Trigonal MnFe2NiGe2 from first principles

The starting structure is that of MnCoGe (P6_3/mmc), with Co replaced by equal parts of Fe and Ni and half of the Mn replaced by Fe in one ordered arrangement.

PBEsol: plane-wave DFT (VASP), gave the structure
MACE-MPA-0: machine-learned potential, relaxed for itself
r2SCAN+rVV10: meta-GGA DFT (VASP), at the PBEsol geometry

Computing times, on virtual CPUs of a shared server
Method | k-points | One run
PBEsol (VASP) | 11×11×8 | 2.4 min on 4 CPUs
r2SCAN+rVV10 (VASP) | 11×11×8 | 8.9 min on 6 CPUs
MACE-MPA-0 | n/a | under 1 s on 1 CPU
One run is the wall time to compute the 6-atom cell from scratch, at fixed geometry with those k-points, plus any analysis of its bands, orbitals and charges, which differs between methods.

The density of states is a broadened average over interpolated bands, and can be 20% or more from the value at the Fermi level itself. The formation energy's elemental references include antiferromagnetic fcc Mn. Bulk MnFe2NiGe2 was computed with parallel spins. At its relaxed geometry under PBEsol, one antiparallel start ends about 40 meV per magnetic atom higher, and no other order was tried.

The crystal is trigonal, P3m1 (No. 156), with a = 4.031 Å, c = 5.011 Å. Its sites are Mn 1a (0, 0, 0.997); Fe 1a (0, 0, 0.506), 1b (1/3, 2/3, 0.752); Ni 1c (2/3, 1/3, 0.248); Ge 1c (2/3, 1/3, 0.744), 1b (1/3, 2/3, 0.254).

Property | PBEsol | MACE-MPA-0 | r2SCAN+rVV10
Formation energy (eV/atom) | −0.190 | −0.152 | n/a
Spin moment per atom (μB) | 0.94 | n/a | 1.25
Volume per atom (Å³) | 11.75 | 12.27 | n/a
Bulk modulus (GPa) | n/a | 129 | n/a
Density of states at E_F (states/eV per atom) | 0.87 | n/a | 0.52

It has no band gap in PBEsol.

At 0 K, MACE-MPA-0 finds no imaginary vibration in a supercell of 48 atoms.